Crystal record: MoWSe6 (P4/n)

MoWSe6 was built from WO3 (P4/ncc) by replacing 50% of the W by Mo in an ordered pattern, then replacing O by Se.

The geometry is from HSE06 (our DFT code, 420 eV cutoff) under symmetry constraints. Values from r2SCAN (our DFT code) and MS0 (VASP) follow a separate relaxation.

Computing times, on virtual CPUs of a shared AMD EPYC server
Method | k-points | One run
HSE06 (our DFT code) | 4×4×3 | 92 s on 8 CPUs
r2SCAN (our DFT code) | 4×4×3 | 64 s on 2 CPUs
r2SCAN (our DFT code, second run) | 4×4×3 | 49 s on 2 CPUs
MS0 (VASP) | 4×4×3 | not given
DD-r2SCANH (our DFT code) | 3×3×2 | 70 s on 4 CPUs
One run is the wall time to compute the 16-atom cell from scratch, at fixed geometry with those k-points, plus any analysis of its bands, orbitals and charges, which differs between methods. One run of DD-r2SCANH (our DFT code) leaves out the run for its permittivity.

The cell's proportions changed by 25% as it relaxed. A machine-learned potential finds that this structure, once disturbed, distorts and gains at least 11 meV per atom. Spin-orbit coupling is left out of the properties listed below, though the crystal holds W. MS0 is the first meta-GGA “made simple”. MS0 typically makes a semiconductor's gap 0.6 eV too narrow.

The crystal is tetragonal (P4/n). Its primitive cell in extended XYZ format, in Å:
16
Lattice="6.1356 0 0 0 6.1356 0 0 0 13.2277" pbc="T T T"
Se 3.068 0 6.222
Se 0 3.068 7.005
Se 0 3.068 0.408
Se 3.068 0 12.82
Se 0.873 5.254 3.328
Se 2.195 3.949 9.9
Se 3.949 3.94 3.328
Se 5.254 5.263 9.9
Se 5.263 0.882 3.328
Se 3.94 2.186 9.9
Se 2.186 2.195 3.328
Se 0.882 0.873 9.9
Mo 3.068 0 4.014
Mo 0 3.068 9.213
W 0 3.068 2.633
W 3.068 0 10.594

Method | Band gap (eV) | Formation energy (eV/atom) | Volume per atom (Å³) | Harmonic-mean electron mass (m_e)
HSE06 | 1.32 | −0.171 | 31.12 | n/a
r2SCAN | 0.75 | −0.208 | 29.86 | 0.917
MS0 | 0.80 | −0.077 | 30.59 | 0.950

PBEsol in our DFT code disagrees on the harmonic-mean electron mass, giving 0.310 m_e. Local-orbital PBEsol in the program CP2K disagrees on the harmonic-mean electron mass, giving 0.319 m_e. The machine-learned potential PET-MAD-S 1.6 has no result, as it relaxes the crystal to another structure.

At 0 K, HSE06 finds a vibration that is very soft or unstable.